Tetragonal Ti2Co2Cu from first principles

The starting structure is a calculated one from the Alexandria database (agm003022548).

How was it computed?
r2SCAN: meta-GGA DFT (our DFT code), gave the structure
HSE06: hybrid DFT (our DFT code), at the r2SCAN geometry
PBEsol: plane-wave DFT (our DFT code), relaxed for itself
PET-OMat-S: machine-learned potential, relaxed for itself

Computing times, on virtual CPUs of a shared AMD EPYC server
Method | k-points | One run
r2SCAN (our DFT code) | 4×4×10 | 50 s on 1 CPU
r2SCAN (VASP) | 4×4×10 | not given
PBEsol (our DFT code) | 4×4×10 | 29 s on 1 CPU
r2SCAN+rVV10 (our DFT code) | 4×4×10 | 34 s on 1 CPU
HSE06 (our DFT code) | 4×4×10 | 2.1 min on 4 CPUs
PET-OMat-S | n/a | under 1 s on 1 CPU
One run is the wall time to compute the 10-atom cell from scratch, at fixed geometry with those k-points, plus any analysis of its bands, orbitals and charges, which differs between methods.

The properties listed below are for a state with no moment on Co. HSE06 tends to make a metal's bands too wide and its moments too large, so a GGA is often nearer to measurement. The density of states is a broadened average over interpolated bands, and can be 20% or more from the value at the Fermi level itself.

Where are the atoms?
data_Ti2Co2Cu
_symmetry_space_group_name_H-M 'P4/mbm'
_symmetry_Int_Tables_number 127
_cell_length_a 6.733
_cell_length_b 6.733
_cell_length_c 2.857
_cell_angle_alpha 90
_cell_angle_beta 90
_cell_angle_gamma 90
loop_
_atom_site_label
_atom_site_fract_x
_atom_site_fract_y
_atom_site_fract_z
Ti1 0.3361 0.1639 0
Co1 0.1363 0.3637 0.5
Cu1 0 0 0.5

What is known of its stability?
At 0 K, PBEsol finds no imaginary vibration at the zone centre.

What does the calculation predict?
Property | r2SCAN | HSE06 | PBEsol | PET-OMat-S
Formation energy (eV/atom) | −0.153 | n/a | −0.258 | −0.244
Volume per atom (Å³) | 12.95 | n/a | 12.74 | 13.26
Bulk modulus (GPa) | n/a | n/a | 177 | 153
Density of states at E_F (states/eV per atom) | 0.76 | 0.48 | 0.84 | n/a
Shear modulus (GPa) | n/a | n/a | 64 | 53
Debye temperature from elasticity (K) | n/a | n/a | 427 | 389

It has no band gap in r2SCAN, and the states at the Fermi level are mainly Ti d and Co d. It has none in HSE06 either. The force field EAM has no result, as it relaxes the parent to another structure.